Relaxed structures: HfFe2

One point defect at a time was put into HfFe2: Fe vacancy; Hf-on-Fe antisite; Hf vacancy. The perfect cell has 24 atoms. Its lattice was held, and the atoms relaxed.

A neutral Fe vacancy in HfFe2 (Fd-3m), 24-atom cell, spin-polarized, relaxed in PBE (GPAW):
{"group": "R-3m", "cell": {"a": 9.909, "c": 12.136}, "sites": [["Fe", "9e", 0, 0.5, 0], ["Fe", "18g", 0, 0.2509, 0.5], ["Fe", "18h", 0.0819, 0.1638, 0.1651], ["Hf", "6c", 0, 0, 0.375], ["Hf", "18h", 0.0015, 0.5008, 0.3755]]}

A neutral Hf vacancy in HfFe2 (Fd-3m), 24-atom cell, spin-polarized, relaxed in PBE (GPAW):
{"group": "P-43m", "cell": {"a": 7.007}, "sites": [["Fe", "4e", 0.1238, 0.1238, 0.8762], ["Fe", "12i", 0.1209, 0.372, 0.628], ["Hf", "3d", 0, 0, 0.5], ["Hf", "4e", 0.2718, 0.2718, 0.2718]]}
